Relaxed structures: ScAlO3

One point defect at a time was put into ScAlO3: O vacancy (next to 2 Al); Al vacancy; Sc-on-Al antisite. The perfect cell has 40 atoms. Its lattice was held, and the atoms relaxed.

A neutral O vacancy (next to 2 Al) in ScAlO3 (R32), 40-atom cell, relaxed in r2SCAN (VASP):
{"group": "C2", "cell": {"a": 10.785, "b": 10.15, "c": 7.405, "beta": 94.78}, "sites": [["Al", "4c", 0.1025, 0.4995, 0.8964], ["Al", "4c", 0.1028, 0.9999, 0.898], ["Al", "4c", 0.1468, 0.7503, 0.6027], ["Al", "4c", 0.1502, 0.2494, 0.6052], ["O", "2a", 0, 0.1397, 0], ["O", "2a", 0, 0.6384, 0], ["O", "2b", 0, 0.8354, 0.5], ["O", "4c", 0.0686, 0.429, 0.1414], ["O", "4c", 0.0698, 0.9301, 0.1395], ["O", "4c", 0.0827, 0.5828, 0.6652], ["O", "4c", 0.0833, 0.0821, 0.6657], ["O", "4c", 0.1672, 0.8324, 0.8344], ["O", "4c", 0.1691, 0.3323, 0.8377], ["O", "4c", 0.179, 0.682, 0.36], ["O", "4c", 0.1802, 0.1802, 0.3614], ["O", "4c", 0.2497, 0.5845, 0.9998], ["O", "4c", 0.25, 0.8904, 0.5008], ["Sc", "4c", 0.1057, 0.0002, 0.3935], ["Sc", "4c", 0.1066, 0.5004, 0.3942], ["Sc", "4c", 0.1434, 0.7498, 0.1045], ["Sc", "4c", 0.1437, 0.25, 0.107]]}

A neutral O vacancy (next to 2 Al) in ScAlO3 (R32), 40-atom cell, relaxed in PBEsol (VASP):
{"group": "C2", "cell": {"a": 10.776, "b": 10.137, "c": 7.397, "beta": 94.81}, "sites": [["Al", "4c", 0.1028, 0.4996, 0.896], ["Al", "4c", 0.1031, 0.9998, 0.8977], ["Al", "4c", 0.1469, 0.7504, 0.603], ["Al", "4c", 0.1482, 0.2498, 0.6048], ["O", "2a", 0, 0.1402, 0], ["O", "2a", 0, 0.6391, 0], ["O", "2b", 0, 0.8362, 0.5], ["O", "4c", 0.0689, 0.4288, 0.1424], ["O", "4c", 0.0702, 0.9296, 0.14], ["O", "4c", 0.0819, 0.582, 0.6635], ["O", "4c", 0.0824, 0.0812, 0.6644], ["O", "4c", 0.168, 0.8317, 0.8356], ["O", "4c", 0.1694, 0.3318, 0.839], ["O", "4c", 0.1793, 0.682, 0.3595], ["O", "4c", 0.1799, 0.1795, 0.3605], ["O", "4c", 0.2496, 0.3912, 0.4985], ["O", "4c", 0.2497, 0.5856, 0.9998], ["Sc", "4c", 0.1059, 0.9999, 0.3934], ["Sc", "4c", 0.1072, 0.5015, 0.3935], ["Sc", "4c", 0.1433, 0.25, 0.1072], ["Sc", "4c", 0.1436, 0.7498, 0.1045]]}

A neutral Al vacancy in ScAlO3 (R32), 40-atom cell, spin-polarized, relaxed in r2SCAN (VASP):
{"group": "R3", "cell": {"a": 10.15, "c": 13.582}, "sites": [["Al", "3a", 0, 0, 0.0953], ["Al", "9b", 0.0034, 0.5055, 0.8954], ["Al", "9b", 0.0101, 0.4995, 0.0982], ["O", "9b", 0.0013, 0.3364, 0.1694], ["O", "9b", 0.0037, 0.6418, 0.9949], ["O", "9b", 0.0068, 0.1505, 0.0136], ["O", "9b", 0.0262, 0.1942, 0.3319], ["O", "9b", 0.1356, 0.6719, 0.4991], ["O", "9b", 0.1634, 0.1608, 0.4981], ["O", "9b", 0.167, 0.6713, 0.8347], ["O", "9b", 0.1719, 0.4771, 0.34], ["Sc", "3a", 0, 0, 0.3888], ["Sc", "3a", 0, 0, 0.6052], ["Sc", "9b", 0.0106, 0.499, 0.6056], ["Sc", "9b", 0.1647, 0.8278, 0.7237]]}

A neutral Al vacancy in ScAlO3 (R32), 40-atom cell, spin-polarized, relaxed in PBEsol (VASP):
{"group": "R3", "cell": {"a": 10.137, "c": 13.573}, "sites": [["Al", "3a", 0, 0, 0.1039], ["Al", "9b", 0.0011, 0.5005, 0.8965], ["Al", "9b", 0.0078, 0.5033, 0.0996], ["O", "9b", 0.0036, 0.642, 0.9955], ["O", "9b", 0.0047, 0.3367, 0.5013], ["O", "9b", 0.0068, 0.1501, 0.0197], ["O", "9b", 0.023, 0.1948, 0.3312], ["O", "9b", 0.1377, 0.667, 0.497], ["O", "9b", 0.1629, 0.1579, 0.4964], ["O", "9b", 0.1665, 0.1649, 0.171], ["O", "9b", 0.17, 0.4755, 0.3339], ["Sc", "3a", 0, 0, 0.3852], ["Sc", "3a", 0, 0, 0.601], ["Sc", "9b", 0.0051, 0.5068, 0.3923], ["Sc", "9b", 0.0176, 0.5072, 0.6033]]}

A neutral Sc-on-Al antisite in ScAlO3 (R32), 40-atom cell, relaxed in r2SCAN (VASP):
{"group": "R3", "cell": {"a": 10.15, "c": 13.582}, "sites": [["Al", "3a", 0, 0, 0.1047], ["Al", "9b", 0.0041, 0.5031, 0.1009], ["Al", "9b", 0.1671, 0.3342, 0.2299], ["O", "9b", 0.0024, 0.8169, 0.8315], ["O", "9b", 0.0029, 0.3356, 0.5014], ["O", "9b", 0.0091, 0.1486, 0.0063], ["O", "9b", 0.0277, 0.6933, 0.331], ["O", "9b", 0.0292, 0.1942, 0.3336], ["O", "9b", 0.1647, 0.1616, 0.4986], ["O", "9b", 0.166, 0.1652, 0.168], ["O", "9b", 0.1679, 0.475, 0.335], ["Sc", "3a", 0, 0, 0.3939], ["Sc", "3a", 0, 0, 0.6052], ["Sc", "3a", 0, 0, 0.8906], ["Sc", "9b", 0.1675, 0.8315, 0.7263], ["Sc", "9b", 0.1691, 0.8303, 0.9393]]}

A neutral Sc-on-Al antisite in ScAlO3 (R32), 40-atom cell, relaxed in PBEsol (VASP):
{"group": "R3", "cell": {"a": 10.137, "c": 13.573}, "sites": [["Al", "3a", 0, 0, 0.1047], ["Al", "9b", 0.0039, 0.5029, 0.1012], ["Al", "9b", 0.167, 0.3342, 0.2297], ["O", "9b", 0.0006, 0.3305, 0.8347], ["O", "9b", 0.0037, 0.8179, 0.8319], ["O", "9b", 0.009, 0.1487, 0.006], ["O", "9b", 0.0272, 0.6926, 0.3311], ["O", "9b", 0.0285, 0.1935, 0.3335], ["O", "9b", 0.1636, 0.1607, 0.4987], ["O", "9b", 0.1672, 0.1653, 0.1678], ["O", "9b", 0.1679, 0.4755, 0.335], ["Sc", "3a", 0, 0, 0.3938], ["Sc", "3a", 0, 0, 0.6054], ["Sc", "3a", 0, 0, 0.8905], ["Sc", "9b", 0.1676, 0.8315, 0.7263], ["Sc", "9b", 0.1689, 0.8304, 0.9394]]}
